Computed properties of V4Pd2AlBi (Cm)

This crystal was built from Mn4Pd2AlBi (Cm; itself made from Mn2NiSi by substitution) by replacing Mn by V.

PBEsol: plane-wave DFT (VASP), gave the structure
PET-OMat-S: machine-learned potential, relaxed for itself
r2SCAN+rVV10: meta-GGA DFT (VASP), at the PBEsol geometry

Computing times, on virtual CPUs of a shared server
Method | k-points | One run
PBEsol (VASP) | 10×10×5 | 1.8 min on 8 CPUs
r2SCAN+rVV10 (VASP) | 10×10×5 | 5.7 min on 6 CPUs
PET-OMat-S | n/a | under 1 s on 1 CPU
One run is the wall time to compute the 8-atom cell from scratch, at fixed geometry with those k-points, plus any analysis of its bands, orbitals and charges, which differs between methods.

The cell's proportions changed by 42% as it relaxed. The density of states is a broadened average over interpolated bands, and can be 20% or more from the value at the Fermi level itself.

{"space_group": "Cm (No. 8)", "abc_angstrom": [9.053, 4.456, 6.352], "angles": [90, 110.36, 90], "sites": [["Al", "2a", 0.2497, 0, 0.3716], ["V", "2a", 0.9844, 0, 0.0042], ["V", "2a", 0.7572, 0, 0.1394], ["V", "2a", 0.9758, 0, 0.4793], ["V", "2a", 0.7698, 0, 0.622], ["Pd", "2a", 0.5143, 0, 0.2818], ["Pd", "2a", 0.4972, 0, 0.7233], ["Bi", "2a", 0.2515, 0, 0.8785]]}

Property | Method and value
Formation energy (eV/atom) | PBEsol gives −0.036, PET-OMat-S gives −0.001
Volume per atom (Å³) | PBEsol gives 15.02, PET-OMat-S gives 15.71
Density of states at E_F (states/eV per atom) | PBEsol gives 1.00, r2SCAN+rVV10 gives 0.85

It has no band gap in PBEsol, and the states at the Fermi level are mainly V d.

At 0 K, PET-OMat-S finds almost no stiffness against one strain.